Relaxed structures: Hf6TiN7

The amount of Zr in Hf6TiN7 was varied, by putting it in place of one Hf atom (site 1 of 3) in cells of 28 and 14 atoms. In each cell the atoms and the lattice relaxed.

Hf6TiN7 (I4/mmm), relaxed in PBEsol:
{"group": "I4/mmm", "cell": {"a": 3.16, "c": 31.303}, "sites": [["Hf", "4e", 0, 0, 0.1416], ["Hf", "4e", 0, 0, 0.286], ["Hf", "4e", 0, 0, 0.4318], ["N", "2b", 0, 0, 0.5], ["N", "4e", 0, 0, 0.0695], ["N", "4e", 0, 0, 0.2138], ["N", "4e", 0, 0, 0.3585], ["Ti", "2a", 0, 0, 0]]}

Hf6TiN7 (I4/mmm), relaxed in r2SCAN+D3(BJ)-ATM:
{"group": "I4/mmm", "cell": {"a": 3.17, "c": 31.424}, "sites": [["Hf", "4e", 0, 0, 0.1418], ["Hf", "4e", 0, 0, 0.2859], ["Hf", "4e", 0, 0, 0.4321], ["N", "2b", 0, 0, 0.5], ["N", "4e", 0, 0, 0.0699], ["N", "4e", 0, 0, 0.2138], ["N", "4e", 0, 0, 0.3586], ["Ti", "2a", 0, 0, 0]]}

Hf6TiN7 (I4/mmm), relaxed in HSE06:
{"group": "I4/mmm", "cell": {"a": 3.172, "c": 31.446}, "sites": [["Hf", "4e", 0, 0, 0.1417], ["Hf", "4e", 0, 0, 0.2859], ["Hf", "4e", 0, 0, 0.4323], ["N", "2b", 0, 0, 0.5], ["N", "4e", 0, 0, 0.0699], ["N", "4e", 0, 0, 0.2137], ["N", "4e", 0, 0, 0.3586], ["Ti", "2a", 0, 0, 0]]}

Hf6TiN7 (I4/mmm), relaxed in HSE12:
{"group": "I4/mmm", "cell": {"a": 3.169, "c": 31.431}, "sites": [["Hf", "4e", 0, 0, 0.1418], ["Hf", "4e", 0, 0, 0.2858], ["Hf", "4e", 0, 0, 0.4325], ["N", "2b", 0, 0, 0.5], ["N", "4e", 0, 0, 0.0701], ["N", "4e", 0, 0, 0.2136], ["N", "4e", 0, 0, 0.3587], ["Ti", "2a", 0, 0, 0]]}

Zr substituting for Hf (site 1 of 3) in Hf6TiN7 (I4/mmm), 8.33% Zr, relaxed in r2SCAN:
28
Lattice="-3.1802 3.1802 0 -3.1802 -3.1802 0 1.5901 1.5901 15.7551" pbc="T T T"
N -1.59 -1.59 -0.001
Ti -3.18 0 0.01
Ti 0 0 0.003
Hf -1.59 -1.59 2.139
Zr -1.59 1.59 2.141
N -3.18 0 2.208
N 0 0 2.208
N -1.59 -1.59 4.461
Hf -3.18 0 4.465
Hf 0 0 4.47
N -1.59 1.59 4.492
N -3.18 0 6.729
N 0 0 6.731
Hf -1.59 -1.59 6.756
Hf -1.59 1.59 6.762
N -1.59 -1.59 9.024
Hf -3.18 0 9.009
Hf 0 0 9.003
N -1.59 1.59 9.022
Hf -1.59 -1.59 11.279
N -3.18 0 11.296
N 0 0 11.295
Hf -1.59 1.59 11.275
N -1.59 -1.59 13.546
N -1.59 1.59 13.548
Hf -3.18 0 13.602
Hf 0 0 13.615
N -3.18 0 15.726

Zr substituting for Hf (site 1 of 3) in Hf6TiN7 (I4/mmm), 8.33% Zr, relaxed in PBEsol:
28
Lattice="-3.1633 3.1633 0 -3.1632 -3.1632 0 1.5816 1.5816 15.6534" pbc="T T T"
N -1.582 -1.582 0
Ti -3.163 0 0.007
Ti 0 0 0.003
Hf -1.582 -1.582 2.138
Zr -1.582 1.582 2.14
N -3.163 0 2.18
N 0 0 2.181
N -1.582 -1.582 4.434
Hf -3.163 0 4.432
Hf 0 0 4.436
N -1.582 1.582 4.46
Hf -1.582 -1.582 6.705
N -3.163 0 6.691
N 0 0 6.692
Hf -1.582 1.582 6.71
N -1.582 -1.582 8.962
Hf -3.163 0 8.954
Hf 0 0 8.951
N -1.582 1.582 8.961
Hf -1.582 -1.582 11.213
N -3.163 0 11.219
N 0 0 11.22
Hf -1.582 1.582 11.21
N -1.582 -1.582 13.471
Hf -3.163 0 13.506
Hf 0 0 13.515
N -1.582 1.582 13.473
N -3.163 0 15.63

Zr substituting for Hf (site 1 of 3) in Hf6TiN7 (I4/mmm), 8.33% Zr, relaxed in r2SCAN+D3(BJ)-ATM:
28
Lattice="-3.1735 3.1735 0 -3.1735 -3.1735 0 1.5867 1.5867 15.7211" pbc="T T T"
N -1.587 -1.587 -0.001
Ti -3.174 0 0.009
Ti 0 0 0.003
Hf -1.587 -1.587 2.137
Zr -1.587 1.587 2.139
N -3.174 0 2.202
N 0 0 2.202
N -1.587 -1.587 4.452
Hf -3.174 0 4.455
Hf 0 0 4.46
N -1.587 1.587 4.482
Hf -1.587 -1.587 6.74
N -3.174 0 6.715
N 0 0 6.717
Hf -1.587 1.587 6.746
N -1.587 -1.587 9.004
Hf -3.174 0 8.99
Hf 0 0 8.985
N -1.587 1.587 9.002
Hf -1.587 -1.587 11.255
N -3.174 0 11.272
N 0 0 11.271
Hf -1.587 1.587 11.252
N -1.587 -1.587 13.518
N -1.587 1.587 13.52
Hf -3.174 0 13.571
Hf 0 0 13.583
N -3.174 0 15.693

Zr substituting for Hf (site 1 of 3) in Hf6TiN7 (I4/mmm), 8.33% Zr, relaxed in HSE06:
28
Lattice="-3.1744 3.1744 0 -3.1744 -3.1744 0 1.5872 1.5872 15.7289" pbc="T T T"
N -1.587 -1.587 0
Ti -3.174 0 0.015
Ti 0 0 0.005
Hf -1.587 -1.587 2.13
Zr -1.587 1.587 2.132
N -3.174 0 2.2
N 0 0 2.201
N -1.587 -1.587 4.449
Hf -3.174 0 4.451
Hf 0 0 4.459
N -1.587 1.587 4.476
Hf -1.587 -1.587 6.741
N -3.174 0 6.716
N 0 0 6.719
Hf -1.587 1.587 6.747
N -1.587 -1.587 9.01
Hf -3.174 0 8.997
Hf 0 0 8.987
N -1.587 1.587 9.006
Hf -1.587 -1.587 11.264
N -3.174 0 11.282
N 0 0 11.28
Hf -1.587 1.587 11.259
N -1.587 -1.587 13.528
N -1.587 1.587 13.531
Hf -3.174 0 13.587
Hf 0 0 13.6
N -3.174 0 15.705

Zr substituting for Hf (site 1 of 3) in Hf6TiN7 (I4/mmm), 16.7% Zr, relaxed in r2SCAN (doubtful):
14
Lattice="0 -3.1834 0 -3.1834 0 0 1.5917 -1.5917 -15.775" pbc="T T T"
Ti -1.592 -1.592 -15.762
Zr 0 -3.183 -13.633
N -1.592 -1.592 -13.566
N 0 -3.183 -11.277
Hf -1.592 -1.592 -11.312
Hf 0 -3.183 -9.008
N -1.592 -1.592 -9.036
Hf -1.592 -1.592 -6.751
N 0 -3.183 -6.742
Hf 0 -3.183 -4.483
N -1.592 -1.592 -4.464
N 0 -3.183 -2.21
Hf -1.592 -1.592 -2.153
N -1.592 -1.592 -0.029

Zr substituting for Hf (site 1 of 3) in Hf6TiN7 (I4/mmm), 16.7% Zr, relaxed in PBEsol:
14
Lattice="0 -3.1654 0 -3.1654 0 0 1.5827 -1.5827 -15.6757" pbc="T T T"
Ti -1.583 -1.583 -15.666
Zr 0 -3.165 -13.534
N -1.583 -1.583 -13.496
N 0 -3.165 -11.21
Hf -1.583 -1.583 -11.243
Hf 0 -3.165 -8.96
N -1.583 -1.583 -8.975
N 0 -3.165 -6.701
Hf -1.583 -1.583 -6.705
Hf 0 -3.165 -4.446
N -1.583 -1.583 -4.44
N 0 -3.165 -2.182
Hf -1.583 -1.583 -2.148
N -1.583 -1.583 -0.023

Zr substituting for Hf (site 1 of 3) in Hf6TiN7 (I4/mmm), 16.7% Zr, relaxed in r2SCAN+D3(BJ)-ATM:
14
Lattice="0 -3.1768 0 -3.1768 0 0 1.5884 -1.5884 -15.7398" pbc="T T T"
Ti -1.588 -1.588 -15.727
Zr 0 -3.177 -13.6
N -1.588 -1.588 -13.537
N 0 -3.177 -11.251
Hf -1.588 -1.588 -11.287
Hf 0 -3.177 -8.988
N -1.588 -1.588 -9.016
N 0 -3.177 -6.727
Hf -1.588 -1.588 -6.735
Hf 0 -3.177 -4.472
N -1.588 -1.588 -4.455
N 0 -3.177 -2.204
Hf -1.588 -1.588 -2.15
N -1.588 -1.588 -0.028

Zr substituting for Hf (site 1 of 3) in Hf6TiN7 (I4/mmm), 16.7% Zr, relaxed in HSE06:
14
Lattice="0 -3.1771 0 -3.1771 0 0 1.5885 -1.5885 -15.7397" pbc="T T T"
Ti -1.589 -1.589 -15.718
Zr 0 -3.177 -13.609
N -1.589 -1.589 -13.538
N 0 -3.177 -11.261
Hf -1.589 -1.589 -11.295
Hf 0 -3.177 -8.992
N -1.589 -1.589 -9.02
N 0 -3.177 -6.727
Hf -1.589 -1.589 -6.736
Hf 0 -3.177 -4.47
N -1.589 -1.589 -4.45
N 0 -3.177 -2.2
Hf -1.589 -1.589 -2.138
N -1.589 -1.589 -0.023

Zr substituting for Hf (site 1 of 3) in Hf6TiN7 (I4/mmm), 16.7% Zr, relaxed in HSE12:
14
Lattice="0 -3.1741 0 -3.1741 0 0 1.5871 -1.5871 -15.7284" pbc="T T T"
Ti -1.587 -1.587 -15.704
Zr 0 -3.174 -13.606
N -1.587 -1.587 -13.521
N 0 -3.174 -11.253
Hf -1.587 -1.587 -11.286
Hf 0 -3.174 -8.981
N -1.587 -1.587 -9.017
N 0 -3.174 -6.721
Hf -1.587 -1.587 -6.734
Hf 0 -3.174 -4.47
N -1.587 -1.587 -4.445
N 0 -3.174 -2.204
Hf -1.587 -1.587 -2.131
N -1.587 -1.587 -0.024
